Relaxed structures: SnGeS2Se2

In a sheet of SnGeS2Se2, every Sn atom was replaced by Si, Ti or Pb. Each began in the structure of SnGeS2Se2, and the atoms and the in-plane lattice relaxed within its symmetry.

A sheet of SnGeS2Se2, relaxed in PBE (VASP):
6
Lattice="6.3467 0 0 0 3.6633 0 0 0 16.2097" pbc="T T F"
Se 5.188 1.832 6.499
S 2.182 0 6.714
Sn 0 0 8.105
Ge 3.173 1.832 8.105
S 4.165 0 9.496
Se 1.159 1.832 9.711

A sheet of SiGeS2Se2, relaxed in PBE (VASP):
6
Lattice="5.9846 0 0 0 3.4913 0 0 0 16.0322" pbc="T T F"
Se 5.046 1.746 6.512
S 1.892 0 6.689
Si 0 0 8.016
Ge 2.992 1.746 8.016
S 4.093 0 9.343
Se 0.939 1.746 9.52

A sheet of TiGeS2Se2, relaxed in PBE (VASP):
6
Lattice="6.2715 0 0 0 3.4088 0 0 0 16.16" pbc="T T F"
Se 5.244 1.704 6.479
S 2.057 0 6.73
Ti 0 0 8.08
Ge 3.136 1.704 8.08
S 4.215 0 9.43
Se 1.028 1.704 9.681

A sheet of PbGeS2Se2, relaxed in PBE (VASP):
6
Lattice="6.6656 0 0 0 3.6002 0 0 0 16.266" pbc="T T F"
Se 5.29 1.8 6.448
S 2.376 0 6.725
Pb 0 0 8.133
Ge 3.333 1.8 8.133
S 4.289 0 9.541
Se 1.376 1.8 9.818

A sheet of TiGeS2Se2, held on the lattice of SnGeS2Se2, relaxed in PBE (VASP):
6
Lattice="6.3455 0 0 0 3.665 0 0 0 16.2097" pbc="T T F"
Se 5.303 1.832 6.572
S 2.062 0 6.796
Ti 0 0 8.105
Ge 3.173 1.832 8.105
S 4.284 0 9.414
Se 1.043 1.832 9.638
